Crystal record: TaAsBr (P-3m1)

TaAsBr was modelled from TaPBr (P-3m1; itself made from TaSe2 by substitution) by replacing P by As.

VASP relaxed the cell in PBE+D3(BJ), with PBE PAW potentials (As, Br, Ta_pv), a 520 eV cutoff, Gaussian smearing of 0.1 eV. A copy was also relaxed with LDA (GPAW).

Computing times, on virtual CPUs of a shared server
Method | k-points | One run
PBE+D3(BJ) (VASP) | 12×12×2 | not given
LDA (GPAW) | 12×12×2 | 1.9 min on 4 CPUs
r2SCAN+rVV10 (VASP) | 12×12×2 | not given
One run is the wall time to compute the 12-atom cell from scratch, at fixed geometry with those k-points, plus any analysis of its bands, orbitals and charges, which differs between methods.

A machine-learned potential finds that this structure, once disturbed, distorts and gains at least 28 meV per atom. The density of states is a broadened average over interpolated bands, and can be 20% or more from the value at the Fermi level itself. The formation energy's elemental references include the Br2 molecule.

The crystal is trigonal (P-3m1). Its primitive cell in POSCAR format:
TaAsBr
1.0
3.3203 0 0
-1.6602 2.8755 0
0 0 25.4234
As Br Ta
4 4 4
Direct
0.3333 0.6667 0.0702
0.6667 0.3333 0.9298
0.6667 0.3333 0.1571
0.3333 0.6667 0.8429
0.6667 0.3333 0.574
0.3333 0.6667 0.426
0.3333 0.6667 0.702
0.6667 0.3333 0.298
0 0 0
0 0 0.5
0 0 0.2245
0 0 0.7755

Method | Formation energy (eV/atom) | Volume per atom (Å³) | Density of states within 0.4 eV of E_F (states/eV per atom)
PBE+D3(BJ) | −0.441 | 20.23 | 0.46
LDA | −0.550 | 19.73 | 0.45

It has no band gap in PBE+D3(BJ), and the states at the Fermi level are mainly Ta d.